Crystal record: SnGe2SiTe2S6 (P1)

This crystal was derived from SnGe2SiSe8 (P-4; itself made from GeSe2 by substitution) by replacing Se by Te, then replacing 75% of the Te by S in an ordered pattern.

We optimised the atoms and lattice with plane-wave PBEsol in GPAW. We then ran the hybrid HSE06 (VASP) on the result.

Computing times, on virtual CPUs of a shared Intel Xeon server
Method | k-points | One run
PBEsol (GPAW) | 4×4×2 | 2.6 min on 2 CPUs
r2SCAN (VASP) | 4×4×2 | not given
SCAN+rVV10 (VASP) | 4×4×2 | not given
HSE06 (VASP) | 2×2×1 | not given
One run is the wall time to compute the 12-atom cell from scratch, at fixed geometry with those k-points, plus any analysis of its bands, orbitals and charges, which differs between methods.

Spin-orbit coupling is left out of the properties listed below, though the crystal holds Te. The formation energy's elemental references include the S8 molecule.

data_SnGe2SiTe2S6
_symmetry_space_group_name_H-M 'P1'
_symmetry_Int_Tables_number 1
_cell_length_a 5.676
_cell_length_b 5.985
_cell_length_c 9.539
_cell_angle_alpha 85.82
_cell_angle_beta 89.61
_cell_angle_gamma 89.79
loop_
_atom_site_label
_atom_site_fract_x
_atom_site_fract_y
_atom_site_fract_z
Si1 0.992 0.9877 0.4972
Ge1 0.9924 0.505 0.7382
Ge2 0.4946 0.0049 0.2661
S1 0.2514 0.2454 0.1483
S2 0.7547 0.2119 0.3826
S3 0.7506 0.2673 0.8596
Te1 0.2681 0.2412 0.6136
S4 0.7629 0.7558 0.6129
S5 0.2104 0.7262 0.8661
S6 0.2396 0.7802 0.393
Te2 0.7869 0.7807 0.1245
Sn1 0.4966 0.4938 0.9979

Method | Band gap (eV) | Formation energy (eV/atom) | Volume per atom (Å³)
PBEsol | 1.36 | −0.300 | 26.93
HSE06 | 2.30 | n/a | n/a

In PBEsol the gap is indirect; the valence edge is mainly Te p and S p; the conduction edge is mainly S p, Te p and Ge s. The hybrid MN12-SX in the program VASP has no result, as it failed a test of convergence.

At 0 K, the machine-learned potential MACE-MPA-0+D3(BJ) finds no imaginary vibration in a supercell of 48 atoms. Its PBEsol energy of mixing from SnGe2SiTe8 and SnGe2SiS8 in the P-4 structure is +13 meV/atom.